Crystal record: MnCu2Zn (P4/mmm)

MnCu2Zn was modelled from MnAu2Zn (P4/mmm) by replacing Au by Cu.

Structure relaxed by PBEsol in the program VASP. Also run on that structure: the hybrid HSE06 (our DFT code).

Computing times, on virtual CPUs of a shared AMD EPYC server
Method | k-points | One run
PBEsol (VASP) | 13×13×6 | not given
r2SCAN (our DFT code) | 13×13×6 | 81 s on 1 CPU
HSE06 (our DFT code) | 11×11×5 | 36 s on 6 CPUs
HSEsol (our DFT code) | 11×11×5 | 42 s on 6 CPUs
PBEsol+DMFT (w2dynamics) | 18×18×10 | not given
One run is the wall time to compute the 4-atom cell from scratch, at fixed geometry with those k-points, plus any analysis of its bands, orbitals and charges, which differs between methods. DMFT's k-points and times are for primitive cells, which can have fewer atoms, and one run covers its bands and all the iterations of its loop.

PBEsol: This metal's shear constants change too much with the k-mesh or smearing to give. The formation energy's elemental references include antiferromagnetic fcc Mn. The anisotropy is the energy with the spins across an axis, as a mean over such directions, less that with them along it. Here that axis is the crystal's main axis of symmetry. It is the spin-orbit part alone, with no dipolar or shape energy, for a perfectly ordered crystal at 0 K, from the magnetic force theorem on a finer k-mesh than the one listed (in the first method, 22×22×11). In tests on 17 metals, PBEsol gave the measured sign for 16, but came within a factor of two for only 10. HSE06 tends to make a metal's bands too wide and its moments too large, so a GGA is often nearer to measurement. Bulk MnCu2Zn was computed with parallel spins. At its relaxed geometry under PBEsol, the lower of two antiparallel starts ends about 45 meV per magnetic atom lower, so the moment, gap and stability given are not the ground state's.

The crystal is tetragonal (P4/mmm). Its primitive cell in POSCAR format:
MnCu2Zn
1.0
2.9432 0 0
0 2.9432 0
0 0 5.7656
Mn Zn Cu
1 1 2
Direct
0 0 0
0 0 0.5
0.5 0.5 0.2495
0.5 0.5 0.7505

Property | PBEsol | HSE06
Formation energy (eV/atom) | 0.084 | n/a
Spin moment per atom (μB) | 0.93 | 1.07
Volume per atom (Å³) | 12.49 | n/a
Magnetocrystalline anisotropy (positive for an easy axis), in meV/atom | 0.029 | n/a

It has no band gap in PBEsol, and the states at the Fermi level are mainly Mn d and Cu d. It has none in HSE06 or HSEsol either. r2SCAN in our DFT code disagrees on the formation energy, giving −0.070 eV/atom. Dynamical mean-field theory (PBEsol+DMFT in w2dynamics; U = 6 eV and J = 0.76 eV on Mn d) describes the paramagnet at 600 K. Such results depend on U and J. The paramagnet is a bad metal, in which d electrons of Mn scatter too strongly to form quasiparticles, so it has no mass enhancement. It has unscreened d moments of up to 3.5 μB.

At 0 K, the machine-learned potential PET-OMat-S finds no imaginary vibration in a supercell of 16 atoms. In PBEsol it is unstable against its elements.